Trigonal Sc2TiAs3 from first principles

This crystal was modelled from Sc2HfN3 (P-3m1) by replacing Hf by Ti, then replacing N by As.

Method
The geometry is from r2SCAN (VASP, 520 eV cutoff) under symmetry constraints. Values from PBEsol (VASP) and the machine-learned potential MACE-MPA-0 follow a separate relaxation.

Computing times, on virtual CPUs of a shared AMD EPYC server
Method | k-points | One run
r2SCAN (VASP) | 12×12×4 | not given
r2SCAN (GPAW) | 12×12×4 | 11 min on 8 CPUs
PBEsol (VASP) | 12×12×4 | not given
rSCAN (VASP) | 12×12×4 | not given
TM (VASP) | 12×12×4 | not given
MACE-MPA-0 | n/a | under 1 s on 1 CPU
PBEsol+DMFT (w2dynamics) | 12×12×4 | not given
One run is the wall time to compute the 6-atom cell from scratch, at fixed geometry with those k-points, plus any analysis of its bands, orbitals and charges, which differs between methods. DMFT's k-points and times are for primitive cells, which can have fewer atoms, and one run covers its bands and all the iterations of its loop.

The density of states is a broadened average over interpolated bands, and can be 20% or more from the value at the Fermi level itself.

Structure
The crystal is trigonal (P-3m1). Its primitive cell in extended XYZ format, in Å:
6
Lattice="3.7905 0 0 -1.8952 3.2827 0 0 0 9.3381" pbc="T T T"
As 0 0 4.669
As 0 2.188 7.886
As 1.895 1.094 1.452
Sc 0 2.188 3.068
Sc 1.895 1.094 6.27
Ti 0 0 0

Properties
Property | r2SCAN | PBEsol | MACE-MPA-0
Formation energy (eV/atom) | −1.398 | −1.237 | −1.191
Volume per atom (Å³) | 19.37 | 18.73 | 19.32
Bulk modulus (GPa) | n/a | n/a | 89
Density of states at E_F (states/eV per atom) | 0.40 | 0.41 | n/a

It has no band gap in r2SCAN, and the states at the Fermi level are mainly Ti d. Dynamical mean-field theory (PBEsol+DMFT in w2dynamics; U = 4.6 eV and J = 0.57 eV on Ti d; a static U of 2 eV on As p) describes the paramagnet at 600 K. Such results depend on U and J, and some true Mott insulators stay metals. The paramagnet is a Fermi liquid. It has a mass enhancement of 1.2 and no large unscreened d moment.

Stability
At 0 K, MACE-MPA-0 finds no imaginary vibration in a supercell of 24 atoms.